Relaxed structures: LiAlSe2

Films of LiAlSe2 with (110) faces were cut to different thicknesses. Each has the bulk's composition, and bare surfaces. Indices refer to the conventional cell of the ordered crystal (I-42d). On the tetragonal axes of the simpler crystal in which Li and Al aren't told apart, (110) is of the type {100}. The in-plane lattice was held at the bulk's, and all atoms relaxed.

LiAlSe2 (I-42d), relaxed in TM (VASP):
{"group": "I-42d", "cell": {"a": 5.823, "c": 10.685}, "sites": [["Al", "4b", 0, 0, 0.5], ["Li", "4a", 0, 0, 0], ["Se", "8d", 0.2306, 0.75, 0.625]]}

The (110) surface of LiAlSe2 (I-42d), 4.1 Å film, relaxed in HSE06 (our DFT code):
8
Lattice="6.8005 -0.011 0 -1.7274 6.5775 0 0 0 15.2329" pbc="T T F"
Se -0.79 5.757 6.422
Se 4.313 1.845 6.509
Li -0.671 3.467 7.397
Al 2.625 0.428 7.619
Al 6.025 0.422 7.614
Li 2.729 3.462 7.836
Se 0.913 1.85 8.724
Se 2.611 5.751 8.811

The (110) surface of LiAlSe2 (I-42d), 4.1 Å film, relaxed in PBEsol (our DFT code):
8
Lattice="6.7635 0.0015 0 -1.706 6.5448 0 0 0 15.2329" pbc="T T F"
Se -0.766 5.719 6.407
Se 4.296 1.851 6.492
Li -0.679 3.456 7.445
Al 2.618 0.429 7.619
Al 5.999 0.43 7.614
Li 2.702 3.457 7.788
Se 0.915 1.85 8.741
Se 2.616 5.72 8.826

The (110) surface of LiAlSe2 (I-42d), 4.1 Å film, relaxed in r2SCAN (our DFT code):
8
Lattice="6.7983 -0.0068 0 -1.7228 6.5764 0 0 0 15.2329" pbc="T T F"
Se -0.776 5.752 6.421
Se 4.315 1.849 6.506
Li -0.687 3.471 7.428
Al 2.631 0.428 7.62
Al 6.03 0.425 7.612
Li 2.712 3.468 7.805
Se 0.916 1.852 8.727
Se 2.623 5.748 8.812

The (110) surface of LiAlSe2 (I-42d), 4.1 Å film, relaxed in LDA (GPAW):
8
Lattice="6.7058 -0.0226 0 -1.7147 6.4829 0 0 0 15.2329" pbc="T T F"
Se -0.783 5.645 6.427
Se 4.265 1.827 6.506
Li -0.699 3.431 7.507
Al 2.599 0.415 7.62
Al 5.952 0.403 7.613
Li 2.654 3.419 7.726
Se 0.912 1.838 8.727
Se 2.57 5.633 8.806

The (110) surface of LiAlSe2 (I-42d), 4.1 Å film, relaxed in TM (VASP):
8
Lattice="6.7446 -0.0071 0 -1.7095 6.5243 0 0 0 15.2329" pbc="T T F"
Se -0.763 5.692 6.418
Se 4.286 1.843 6.497
Li -0.701 3.449 7.49
Al 2.617 0.425 7.623
Al 5.989 0.421 7.61
Li 2.671 3.445 7.743
Se 0.914 1.846 8.736
Se 2.609 5.689 8.815

The (110) surface of LiAlSe2 (I-42d), 6.2 Å film, relaxed in HSE06 (our DFT code):
12
Lattice="6.8005 -0.011 0 -1.7274 6.5775 0 0 0 17.3006" pbc="T T F"
Se 3.604 2.424 6.323
Se -0.564 5.875 6.627
Li 5.914 3.254 6.723
Al 3.237 0.335 7.046
Se 2.88 5.69 8.518
Li 2.741 3.126 8.65
Al -1.667 6.531 8.65
Se 0.295 2.343 8.782
Al 5.566 3.35 10.255
Li 3.418 0.023 10.578
Se -0.754 5.629 10.673
Se 3.638 2.467 10.977

The (110) surface of LiAlSe2 (I-42d), 6.2 Å film, relaxed in PBEsol (our DFT code):
12
Lattice="6.7635 0.0015 0 -1.706 6.5448 0 0 0 17.3006" pbc="T T F"
Se 3.577 2.443 6.327
Se -0.562 5.844 6.612
Li 5.9 3.242 6.727
Al 3.211 0.349 7.061
Se 2.875 5.648 8.522
Li 2.748 3.104 8.65
Al -1.638 6.493 8.65
Se 0.318 2.338 8.778
Al 5.531 3.352 10.24
Li 3.41 0.019 10.574
Se -0.739 5.615 10.689
Se 3.597 2.468 10.973

The (110) surface of LiAlSe2 (I-42d), 6.2 Å film, relaxed in r2SCAN (our DFT code):
12
Lattice="6.7983 -0.0068 0 -1.7228 6.5764 0 0 0 17.3006" pbc="T T F"
Se 3.605 2.429 6.319
Se -0.562 5.879 6.625
Li 5.932 3.252 6.698
Al 3.234 0.34 7.037
Se 2.881 5.696 8.511
Li 2.736 3.132 8.65
Al -1.664 6.531 8.65
Se 0.292 2.344 8.79
Al 5.563 3.355 10.263
Li 3.426 0.008 10.602
Se -0.755 5.629 10.675
Se 3.635 2.468 10.981

The (110) surface of LiAlSe2 (I-42d), 6.2 Å film, relaxed in LDA (GPAW):
12
Lattice="6.7058 -0.0226 0 -1.7147 6.4829 0 0 0 17.3006" pbc="T T F"
Se 3.55 2.426 6.365
Se -0.588 5.783 6.627
Li -0.84 3.213 6.727
Al 3.184 0.336 7.074
Se 2.82 5.572 8.529
Li 2.709 3.065 8.65
Al -1.653 6.435 8.65
Se 0.311 2.325 8.772
Al 5.47 3.295 10.227
Li 1.67 6.462 10.574
Se -0.753 5.569 10.673
Se 3.54 2.413 10.935

The (110) surface of LiAlSe2 (I-42d), 8.3 Å film, relaxed in HSE06 (our DFT code):
16
Lattice="6.8005 -0.011 0 -1.7274 6.5775 0 0 0 19.3684" pbc="T T F"
Se 3.57 2.361 6.237
Se -0.583 5.844 6.621
Li 5.806 3.258 6.797
Al 3.203 0.318 7.089
Li 2.641 3.202 8.424
Se 2.841 5.735 8.626
Al -1.679 6.518 8.625
Se 0.229 2.324 8.773
Se -0.635 5.613 10.595
Se 3.705 2.447 10.743
Al -0.815 3.229 10.743
Li 1.778 6.49 10.945
Al 2.339 3.607 12.279
Li 4.942 6.547 12.571
Se 0.281 2.555 12.748
Se 2.706 5.649 13.132

The (110) surface of LiAlSe2 (I-42d), 8.3 Å film, relaxed in PBEsol (our DFT code):
16
Lattice="6.7635 0.0015 0 -1.706 6.5448 0 0 0 19.3684" pbc="T T F"
Se 3.544 2.371 6.235
Se -0.581 5.811 6.607
Li 5.788 3.245 6.805
Al 3.171 0.335 7.12
Li 2.645 3.197 8.423
Al -1.653 6.475 8.628
Se 2.827 5.708 8.661
Se 0.256 2.314 8.77
Se -0.597 5.586 10.598
Se 3.68 2.436 10.707
Al -0.8 3.203 10.741
Li 1.792 6.469 10.945
Al 2.318 3.608 12.249
Li 4.935 6.517 12.564
Se 0.272 2.539 12.762
Se 2.691 5.644 13.133

The (110) surface of LiAlSe2 (I-42d), 8.3 Å film, relaxed in r2SCAN (our DFT code):
16
Lattice="6.7983 -0.0068 0 -1.7228 6.5764 0 0 0 19.3684" pbc="T T F"
Se 3.569 2.366 6.235
Se -0.582 5.846 6.616
Li 5.826 3.255 6.767
Al 3.2 0.32 7.076
Li 2.641 3.202 8.431
Se 2.84 5.739 8.615
Al -1.677 6.517 8.624
Se 0.225 2.324 8.774
Se -0.637 5.612 10.594
Al -0.816 3.228 10.744
Se 3.702 2.45 10.753
Li 1.78 6.491 10.938
Al 2.338 3.609 12.292
Li 4.964 6.543 12.601
Se 0.279 2.558 12.752
Se 2.708 5.655 13.133

The (110) surface of LiAlSe2 (I-42d), 8.3 Å film, relaxed in LDA (GPAW):
16
Lattice="6.7058 -0.0226 0 -1.7147 6.4829 0 0 0 19.3684" pbc="T T F"
Se 3.511 2.352 6.284
Se -0.61 5.746 6.635
Li 5.754 3.186 6.807
Al 3.142 0.316 7.139
Li 2.61 3.151 8.447
Al -1.669 6.413 8.643
Se 2.77 5.631 8.677
Se 0.247 2.297 8.77
Se -0.611 5.539 10.598
Se 3.627 2.389 10.691
Al -0.812 3.172 10.725
Li 1.752 6.393 10.922
Al 2.285 3.558 12.229
Li 4.897 6.428 12.561
Se 0.247 2.504 12.733
Se 2.653 5.594 13.085

The (110) surface of LiAlSe2 (I-42d), 8.3 Å film, relaxed in TM (VASP):
16
Lattice="6.7446 -0.0071 0 -1.7095 6.5243 0 0 0 19.3684" pbc="T T F"
Se 3.523 2.368 6.255
Se -0.598 5.791 6.608
Li 5.765 3.225 6.811
Al 3.153 0.329 7.12
Li 2.658 3.165 8.465
Se 2.814 5.679 8.643
Al -1.656 6.462 8.627
Se 0.253 2.315 8.776
Se -0.601 5.577 10.593
Se 3.669 2.417 10.725
Al -0.801 3.2 10.741
Li 1.803 6.427 10.904
Al 2.298 3.591 12.249
Li 4.91 6.487 12.557
Se 0.257 2.529 12.76
Se 2.668 5.63 13.113

The (110) surface of LiAlSe2 (I-42d), 10.3 Å film, relaxed in HSE06 (our DFT code):
20
Lattice="6.8005 -0.011 0 -1.7274 6.5775 0 0 0 21.4361" pbc="T T F"
Se 3.55 2.413 6.241
Se -0.584 5.862 6.649
Li 5.803 3.275 6.786
Al 3.2 0.355 7.055
Li 2.645 3.216 8.471
Se 2.852 5.747 8.554
Al -1.675 6.541 8.66
Se 0.233 2.347 8.76
Al -0.809 3.246 10.718
Se -0.687 5.642 10.664
Li 1.736 6.523 10.718
Se 3.704 2.512 10.773
Se 0.324 2.465 12.676
Al 2.586 3.241 12.776
Se 2.769 5.64 12.882
Li -1.635 6.49 12.965
Al 3.001 0.097 14.381
Li -0.894 3.419 14.651
Se 3.517 2.358 14.787
Se -0.63 5.817 15.195

The (110) surface of LiAlSe2 (I-42d), 10.3 Å film, relaxed in PBEsol (our DFT code):
20
Lattice="6.7635 0.0015 0 -1.706 6.5448 0 0 0 21.4361" pbc="T T F"
Se 3.517 2.424 6.243
Se -0.591 5.825 6.644
Li 5.781 3.257 6.792
Al 3.164 0.368 7.081
Li 2.65 3.201 8.478
Se 2.835 5.712 8.579
Al -1.655 6.498 8.67
Se 0.259 2.337 8.756
Al -0.789 3.223 10.718
Se -0.666 5.619 10.682
Li 1.732 6.502 10.718
Se 3.687 2.5 10.754
Se 0.333 2.432 12.68
Al 2.587 3.235 12.766
Se 2.775 5.635 12.857
Li -1.606 6.445 12.959
Al 2.972 0.118 14.355
Li -0.869 3.402 14.644
Se 3.507 2.376 14.792
Se -0.635 5.803 15.193

The (110) surface of LiAlSe2 (I-42d), 10.3 Å film, relaxed in r2SCAN (our DFT code):
20
Lattice="6.7983 -0.0068 0 -1.7228 6.5764 0 0 0 21.4361" pbc="T T F"
Se 3.55 2.417 6.238
Se -0.583 5.864 6.644
Li 5.824 3.272 6.754
Al 3.198 0.357 7.044
Li 2.645 3.219 8.474
Se 2.852 5.751 8.548
Al -1.672 6.54 8.656
Se 0.231 2.348 8.76
Al -0.809 3.248 10.718
Se -0.686 5.643 10.66
Li 1.738 6.525 10.718
Se 3.703 2.517 10.776
Se 0.324 2.469 12.676
Al 2.586 3.245 12.78
Se 2.769 5.643 12.889
Li -1.632 6.489 12.962
Al 3 0.1 14.392
Li -0.881 3.4 14.682
Se 3.515 2.361 14.792
Se -0.627 5.816 15.198

The (110) surface of LiAlSe2 (I-42d), 10.3 Å film, relaxed in LDA (GPAW):
20
Lattice="6.7058 -0.0226 0 -1.7147 6.4829 0 0 0 21.4361" pbc="T T F"
Se 3.49 2.409 6.303
Se -0.615 5.763 6.684
Li 5.753 3.202 6.809
Al 3.14 0.354 7.114
Li 2.619 3.161 8.509
Se 2.78 5.639 8.609
Al -1.668 6.439 8.696
Se 0.255 2.323 8.771
Se 3.637 2.456 10.743
Al -0.796 3.194 10.718
Se -0.678 5.574 10.693
Li 1.691 6.431 10.718
Se 0.312 2.397 12.665
Al 2.55 3.196 12.74
Se 2.732 5.577 12.827
Li -1.616 6.381 12.927
Al 2.946 0.102 14.322
Li -0.865 3.338 14.627
Se 3.469 2.347 14.752
Se -0.669 5.728 15.133
